Relaxed structures: PbSnSSe

Biaxial strain was applied to PbSnSSe in the (010) plane. Positive strain is tensile. Indices refer to the conventional cell of the ordered crystal (P2/m). On the tetragonal axes of the simpler crystal in which Sn and Pb aren't told apart, (010) is of the type {100}. The atoms and the rest of the lattice relaxed, so that the only stress is the imposed one.

PbSnSSe (P2/m), relaxed in SOGGA (VASP):
{"group": "P2/m", "cell": {"a": 7.213, "b": 4.164, "c": 7.225, "beta": 109.41}, "sites": [["Pb", "1a", 0, 0, 0], ["Pb", "1e", 0.5, 0.5, 0], ["S", "2n", 0.253, 0.5, 0.2593], ["Se", "2m", 0.247, 0, 0.7412], ["Sn", "1f", 0, 0.5, 0.5], ["Sn", "1g", 0.5, 0, 0.5]]}

PbSnSSe (P2/m), relaxed in r2SCAN+rVV10+SOC (our DFT code):
{"group": "P2/m", "cell": {"a": 7.279, "b": 4.203, "c": 7.301, "beta": 109.39}, "sites": [["Pb", "1a", 0, 0, 0], ["Pb", "1e", 0.5, 0.5, 0], ["S", "2n", 0.2533, 0.5, 0.2606], ["Se", "2m", 0.2467, 0, 0.7407], ["Sn", "1f", 0, 0.5, 0.5], ["Sn", "1g", 0.5, 0, 0.5]]}

PbSnSSe (P2/m), relaxed in HSEsol+SOC (our DFT code):
{"group": "P2/m", "cell": {"a": 7.223, "b": 4.17, "c": 7.234, "beta": 109.4}, "sites": [["Pb", "1a", 0, 0, 0], ["Pb", "1e", 0.5, 0.5, 0], ["S", "2n", 0.2535, 0.5, 0.26], ["Se", "2m", 0.2472, 0, 0.7411], ["Sn", "1f", 0, 0.5, 0.5], ["Sn", "1g", 0.5, 0, 0.5]]}

PbSnSSe (P2/m), -1.6% biaxial strain in the (010) plane, relaxed in r2SCAN (our DFT code):
{"group": "P2/m", "cell": {"a": 7.231, "b": 4.3, "c": 7.233, "beta": 109.47}, "sites": [["Pb", "1a", 0, 0, 0], ["Pb", "1e", 0.5, 0.5, 0], ["S", "2n", 0.2525, 0.5, 0.2585], ["Se", "2m", 0.2472, 0, 0.7416], ["Sn", "1f", 0, 0.5, 0.5], ["Sn", "1g", 0.5, 0, 0.5]]}

PbSnSSe (P2/m), -1.6% biaxial strain in the (010) plane, relaxed in PBEsol (our DFT code):
{"group": "P2/m", "cell": {"a": 7.136, "b": 4.238, "c": 7.145, "beta": 109.42}, "sites": [["Pb", "1a", 0, 0, 0], ["Pb", "1e", 0.5, 0.5, 0], ["S", "2n", 0.2528, 0.5, 0.259], ["Se", "2m", 0.2471, 0, 0.7414], ["Sn", "1f", 0, 0.5, 0.5], ["Sn", "1g", 0.5, 0, 0.5]]}

PbSnSSe (P2/m), -1.6% biaxial strain in the (010) plane, relaxed in r2SCAN+rVV10+SOC (our DFT code):
{"group": "P2/m", "cell": {"a": 7.163, "b": 4.256, "c": 7.184, "beta": 109.39}, "sites": [["Pb", "1a", 0, 0, 0], ["Pb", "1e", 0.5, 0.5, 0], ["S", "2n", 0.2533, 0.5, 0.2607], ["Se", "2m", 0.2468, 0, 0.7405], ["Sn", "1f", 0, 0.5, 0.5], ["Sn", "1g", 0.5, 0, 0.5]]}

PbSnSSe (P2/m), -1.6% biaxial strain in the (010) plane, relaxed in HSEsol+SOC (our DFT code):
{"group": "P2/m", "cell": {"a": 7.105, "b": 4.211, "c": 7.12, "beta": 109.4}, "sites": [["Pb", "1a", 0, 0, 0], ["Pb", "1e", 0.5, 0.5, 0], ["S", "2n", 0.2532, 0.5, 0.2601], ["Se", "2m", 0.247, 0, 0.7408], ["Sn", "1f", 0, 0.5, 0.5], ["Sn", "1g", 0.5, 0, 0.5]]}

PbSnSSe (P2/m), -1.6% biaxial strain in the (010) plane, relaxed in HSE06 (VASP):
{"group": "P2/m", "cell": {"a": 7.237, "b": 4.283, "c": 7.243, "beta": 109.42}, "sites": [["Pb", "1a", 0, 0, 0], ["Pb", "1e", 0.5, 0.5, 0], ["S", "2n", 0.2512, 0.5, 0.2577], ["Se", "2m", 0.2467, 0, 0.7419], ["Sn", "1f", 0, 0.5, 0.5], ["Sn", "1g", 0.5, 0, 0.5]]}

PbSnSSe (P2/m), -0.8% biaxial strain in the (010) plane, relaxed in r2SCAN (our DFT code):
{"group": "P2/m", "cell": {"a": 7.29, "b": 4.27, "c": 7.292, "beta": 109.47}, "sites": [["Pb", "1a", 0, 0, 0], ["Pb", "1e", 0.5, 0.5, 0], ["S", "2n", 0.2524, 0.5, 0.2584], ["Se", "2m", 0.247, 0, 0.7417], ["Sn", "1f", 0, 0.5, 0.5], ["Sn", "1g", 0.5, 0, 0.5]]}

PbSnSSe (P2/m), -0.8% biaxial strain in the (010) plane, relaxed in PBEsol (our DFT code):
{"group": "P2/m", "cell": {"a": 7.194, "b": 4.212, "c": 7.203, "beta": 109.42}, "sites": [["Pb", "1a", 0, 0, 0], ["Pb", "1e", 0.5, 0.5, 0], ["S", "2n", 0.2528, 0.5, 0.2589], ["Se", "2m", 0.2471, 0, 0.7414], ["Sn", "1f", 0, 0.5, 0.5], ["Sn", "1g", 0.5, 0, 0.5]]}

PbSnSSe (P2/m), -0.8% biaxial strain in the (010) plane, relaxed in r2SCAN+rVV10+SOC (our DFT code):
{"group": "P2/m", "cell": {"a": 7.221, "b": 4.229, "c": 7.242, "beta": 109.39}, "sites": [["Pb", "1a", 0, 0, 0], ["Pb", "1e", 0.5, 0.5, 0], ["S", "2n", 0.2533, 0.5, 0.2607], ["Se", "2m", 0.2468, 0, 0.7406], ["Sn", "1f", 0, 0.5, 0.5], ["Sn", "1g", 0.5, 0, 0.5]]}

PbSnSSe (P2/m), -0.8% biaxial strain in the (010) plane, relaxed in HSEsol+SOC (our DFT code):
{"group": "P2/m", "cell": {"a": 7.163, "b": 4.189, "c": 7.178, "beta": 109.4}, "sites": [["Pb", "1a", 0, 0, 0], ["Pb", "1e", 0.5, 0.5, 0], ["S", "2n", 0.2532, 0.5, 0.26], ["Se", "2m", 0.247, 0, 0.741], ["Sn", "1f", 0, 0.5, 0.5], ["Sn", "1g", 0.5, 0, 0.5]]}

PbSnSSe (P2/m), -0.8% biaxial strain in the (010) plane, relaxed in HSE06 (VASP):
{"group": "P2/m", "cell": {"a": 7.296, "b": 4.264, "c": 7.302, "beta": 109.42}, "sites": [["Pb", "1a", 0, 0, 0], ["Pb", "1e", 0.5, 0.5, 0], ["S", "2n", 0.2519, 0.5, 0.2577], ["Se", "2m", 0.247, 0, 0.7421], ["Sn", "1f", 0, 0.5, 0.5], ["Sn", "1g", 0.5, 0, 0.5]]}

PbSnSSe (P2/m), +0.8% biaxial strain in the (010) plane, relaxed in r2SCAN (our DFT code):
{"group": "P2/m", "cell": {"a": 7.407, "b": 4.216, "c": 7.41, "beta": 109.47}, "sites": [["Pb", "1a", 0, 0, 0], ["Pb", "1e", 0.5, 0.5, 0], ["S", "2n", 0.2526, 0.5, 0.2581], ["Se", "2m", 0.2471, 0, 0.742], ["Sn", "1f", 0, 0.5, 0.5], ["Sn", "1g", 0.5, 0, 0.5]]}

PbSnSSe (P2/m), +0.8% biaxial strain in the (010) plane, relaxed in PBEsol (our DFT code):
{"group": "P2/m", "cell": {"a": 7.31, "b": 4.161, "c": 7.32, "beta": 109.42}, "sites": [["Pb", "1a", 0, 0, 0], ["Pb", "1e", 0.5, 0.5, 0], ["S", "2n", 0.2529, 0.5, 0.2587], ["Se", "2m", 0.2471, 0, 0.7416], ["Sn", "1f", 0, 0.5, 0.5], ["Sn", "1g", 0.5, 0, 0.5]]}

PbSnSSe (P2/m), +0.8% biaxial strain in the (010) plane, relaxed in r2SCAN+rVV10+SOC (our DFT code):
{"group": "P2/m", "cell": {"a": 7.338, "b": 4.178, "c": 7.359, "beta": 109.39}, "sites": [["Pb", "1a", 0, 0, 0], ["Pb", "1e", 0.5, 0.5, 0], ["S", "2n", 0.2533, 0.5, 0.2605], ["Se", "2m", 0.2467, 0, 0.7407], ["Sn", "1f", 0, 0.5, 0.5], ["Sn", "1g", 0.5, 0, 0.5]]}

PbSnSSe (P2/m), +0.8% biaxial strain in the (010) plane, relaxed in HSEsol+SOC (our DFT code):
{"group": "P2/m", "cell": {"a": 7.279, "b": 4.154, "c": 7.294, "beta": 109.4}, "sites": [["Pb", "1a", 0, 0, 0], ["Pb", "1e", 0.5, 0.5, 0], ["S", "2n", 0.2544, 0.5, 0.2603], ["Se", "2m", 0.2475, 0, 0.7411], ["Sn", "1f", 0, 0.5, 0.5], ["Sn", "1g", 0.5, 0, 0.5]]}

PbSnSSe (P2/m), +0.8% biaxial strain in the (010) plane, relaxed in HSE06 (VASP):
{"group": "P2/m", "cell": {"a": 7.414, "b": 4.232, "c": 7.419, "beta": 109.42}, "sites": [["Pb", "1a", 0, 0, 0], ["Pb", "1e", 0.5, 0.5, 0], ["S", "2n", 0.2526, 0.5, 0.2572], ["Se", "2m", 0.2473, 0, 0.7423], ["Sn", "1f", 0, 0.5, 0.5], ["Sn", "1g", 0.5, 0, 0.5]]}

PbSnSSe (P2/m), +1.6% biaxial strain in the (010) plane, relaxed in r2SCAN (our DFT code):
{"group": "P2/m", "cell": {"a": 7.466, "b": 4.192, "c": 7.468, "beta": 109.47}, "sites": [["Pb", "1a", 0, 0, 0], ["Pb", "1e", 0.5, 0.5, 0], ["S", "2n", 0.2527, 0.5, 0.258], ["Se", "2m", 0.2471, 0, 0.7421], ["Sn", "1f", 0, 0.5, 0.5], ["Sn", "1g", 0.5, 0, 0.5]]}

PbSnSSe (P2/m), +1.6% biaxial strain in the (010) plane, relaxed in PBEsol (our DFT code):
{"group": "P2/m", "cell": {"a": 7.368, "b": 4.136, "c": 7.378, "beta": 109.42}, "sites": [["Pb", "1a", 0, 0, 0], ["Pb", "1e", 0.5, 0.5, 0], ["S", "2n", 0.2529, 0.5, 0.2586], ["Se", "2m", 0.247, 0, 0.7417], ["Sn", "1f", 0, 0.5, 0.5], ["Sn", "1g", 0.5, 0, 0.5]]}

PbSnSSe (P2/m), +1.6% biaxial strain in the (010) plane, relaxed in SOGGA (VASP):
{"group": "P2/m", "cell": {"a": 7.328, "b": 4.113, "c": 7.341, "beta": 109.4}, "sites": [["Pb", "1a", 0, 0, 0], ["Pb", "1e", 0.5, 0.5, 0], ["S", "2n", 0.2531, 0.5, 0.2591], ["Se", "2m", 0.247, 0, 0.7413], ["Sn", "1f", 0, 0.5, 0.5], ["Sn", "1g", 0.5, 0, 0.5]]}

PbSnSSe (P2/m), +1.6% biaxial strain in the (010) plane, relaxed in r2SCAN+rVV10+SOC (our DFT code):
{"group": "P2/m", "cell": {"a": 7.396, "b": 4.153, "c": 7.417, "beta": 109.39}, "sites": [["Pb", "1a", 0, 0, 0], ["Pb", "1e", 0.5, 0.5, 0], ["S", "2n", 0.2531, 0.5, 0.2604], ["Se", "2m", 0.2466, 0, 0.7408], ["Sn", "1f", 0, 0.5, 0.5], ["Sn", "1g", 0.5, 0, 0.5]]}

PbSnSSe (P2/m), +1.6% biaxial strain in the (010) plane, relaxed in HSEsol+SOC (our DFT code):
{"group": "P2/m", "cell": {"a": 7.337, "b": 4.13, "c": 7.352, "beta": 109.4}, "sites": [["Pb", "1a", 0, 0, 0], ["Pb", "1e", 0.5, 0.5, 0], ["S", "2n", 0.2529, 0.5, 0.26], ["Se", "2m", 0.2465, 0, 0.7413], ["Sn", "1f", 0, 0.5, 0.5], ["Sn", "1g", 0.5, 0, 0.5]]}

PbSnSSe (P2/m), +1.6% biaxial strain in the (010) plane, relaxed in HSE06 (VASP):
{"group": "P2/m", "cell": {"a": 7.472, "b": 4.214, "c": 7.478, "beta": 109.42}, "sites": [["Pb", "1a", 0, 0, 0], ["Pb", "1e", 0.5, 0.5, 0], ["S", "2n", 0.2528, 0.5, 0.257], ["Se", "2m", 0.2473, 0, 0.7425], ["Sn", "1f", 0, 0.5, 0.5], ["Sn", "1g", 0.5, 0, 0.5]]}

PbSnSSe (P2/m), +1.6% biaxial strain in the (010) plane, relaxed in LDA (CP2K):
{"group": "P2/m", "cell": {"a": 7.279, "b": 4.088, "c": 7.289, "beta": 109.41}, "sites": [["Pb", "1a", 0, 0, 0], ["Pb", "1e", 0.5, 0.5, 0], ["S", "2n", 0.2524, 0.5, 0.2569], ["Se", "2m", 0.2476, 0, 0.7434], ["Sn", "1f", 0, 0.5, 0.5], ["Sn", "1g", 0.5, 0, 0.5]]}

PbSnSSe (P2/m), +1.6% biaxial strain in the (010) plane, other dimensions held, relaxed in r2SCAN (our DFT code):
{"group": "P2/m", "cell": {"a": 7.466, "b": 4.242, "c": 7.468, "beta": 109.47}, "sites": [["Pb", "1a", 0, 0, 0], ["Pb", "1e", 0.5, 0.5, 0], ["S", "2n", 0.2526, 0.5, 0.2578], ["Se", "2m", 0.2472, 0, 0.7422], ["Sn", "1f", 0, 0.5, 0.5], ["Sn", "1g", 0.5, 0, 0.5]]}

PbSnSSe (P2/m), +1.6% biaxial strain in the (010) plane, other dimensions held, relaxed in PBEsol (our DFT code):
{"group": "P2/m", "cell": {"a": 7.368, "b": 4.186, "c": 7.378, "beta": 109.42}, "sites": [["Pb", "1a", 0, 0, 0], ["Pb", "1e", 0.5, 0.5, 0], ["S", "2n", 0.2528, 0.5, 0.2584], ["Se", "2m", 0.2471, 0, 0.7418], ["Sn", "1f", 0, 0.5, 0.5], ["Sn", "1g", 0.5, 0, 0.5]]}

PbSnSSe (P2/m), +1.6% biaxial strain in the (010) plane, other dimensions held, relaxed in r2SCAN+rVV10+SOC (our DFT code):
{"group": "P2/m", "cell": {"a": 7.396, "b": 4.203, "c": 7.417, "beta": 109.39}, "sites": [["Pb", "1a", 0, 0, 0], ["Pb", "1e", 0.5, 0.5, 0], ["S", "2n", 0.253, 0.5, 0.2602], ["Se", "2m", 0.2467, 0, 0.741], ["Sn", "1f", 0, 0.5, 0.5], ["Sn", "1g", 0.5, 0, 0.5]]}

PbSnSSe (P2/m), +1.6% biaxial strain in the (010) plane, other dimensions held, relaxed in HSEsol+SOC (our DFT code):
{"group": "P2/m", "cell": {"a": 7.337, "b": 4.171, "c": 7.352, "beta": 109.4}, "sites": [["Pb", "1a", 0, 0, 0], ["Pb", "1e", 0.5, 0.5, 0], ["S", "2n", 0.2528, 0.5, 0.2599], ["Se", "2m", 0.2464, 0, 0.741], ["Sn", "1f", 0, 0.5, 0.5], ["Sn", "1g", 0.5, 0, 0.5]]}

PbSnSSe (P2/m), +1.6% biaxial strain in the (010) plane, other dimensions held, relaxed in HSE06 (VASP):
{"group": "P2/m", "cell": {"a": 7.472, "b": 4.247, "c": 7.478, "beta": 109.42}, "sites": [["Pb", "1a", 0, 0, 0], ["Pb", "1e", 0.5, 0.5, 0], ["S", "2n", 0.2525, 0.5, 0.2572], ["Se", "2m", 0.2473, 0, 0.7426], ["Sn", "1f", 0, 0.5, 0.5], ["Sn", "1g", 0.5, 0, 0.5]]}
